Orthorhombic Ti3Zn2NiInAl2 from first principles

Ti3Zn2NiInAl2 was built from Ti3Ir2NiInAl2 (Amm2) by replacing Ir by Zn.

We optimised the atoms and lattice with plane-wave r2SCAN in our DFT code, keeping the symmetry. For comparison we relaxed it with the hybrid HSE06 (our DFT code), PBEsol (our DFT code) and the machine-learned potential SevenNet-l3i5.

Computing times, on virtual CPUs of a shared AMD EPYC server
Method | k-points | One run
r2SCAN (our DFT code) | 11×6×6 | 2.1 min on 1 CPU
r2SCAN (VASP) | 11×6×6 | not given
PBEsol (our DFT code) | 11×6×6 | 83 s on 1 CPU
r2SCAN (our DFT code, second run) | 11×6×6 | 72 s on 1 CPU
HSE06 (our DFT code) | 10×6×6 | 2 min on 8 CPUs
SevenNet-l3i5 | n/a | under 1 s on 1 CPU
One run is the wall time to compute the 9-atom cell from scratch, at fixed geometry with those k-points, plus any analysis of its bands, orbitals and charges, which differs between methods.

The properties listed below are for a state with no moment on Ni. HSE06 tends to make a metal's bands too wide and its moments too large, so a GGA is often nearer to measurement. The density of states is a broadened average over interpolated bands, and can be 20% or more from the value at the Fermi level itself.

The crystal is orthorhombic (Amm2). Its primitive cell in POSCAR format:
Ti3Zn2NiInAl2
1.0
3.075 0 0
0 6.294 3.5826
0 -6.294 3.5826
Al Ti Ni In Zn
2 3 1 1 2
Direct
0.5 0.8868 0.6108
0.5 0.6108 0.8868
0 0.9936 0.9936
0 0.6212 0.2323
0 0.2323 0.6212
0 0.6459 0.6459
0.5 0.3542 0.3542
0.5 0.2798 0.9436
0.5 0.9436 0.2798

At 0 K, PBEsol finds an imaginary vibration in a supercell of 144 atoms, which may only come from too few k-points.

Property | r2SCAN | HSE06 | PBEsol | SevenNet-l3i5
Formation energy (eV/atom) | −0.357 | −0.337 | −0.336 | −0.373
Volume per atom (Å³) | 15.41 | 15.45 | 15.17 | 15.80
Bulk modulus (GPa) | n/a | n/a | 125 | 119
Density of states at E_F (states/eV per atom) | 0.64 | 0.31 | 0.73 | n/a
Shear modulus (GPa) | n/a | n/a | 69 | 32
Debye temperature from elasticity (K) | n/a | n/a | 451 | 313
Highest phonon at Γ (cm⁻¹) | n/a | n/a | 317 | 306

It has no band gap in r2SCAN, and the states at the Fermi level are mainly Ti d. It has none in HSE06 either.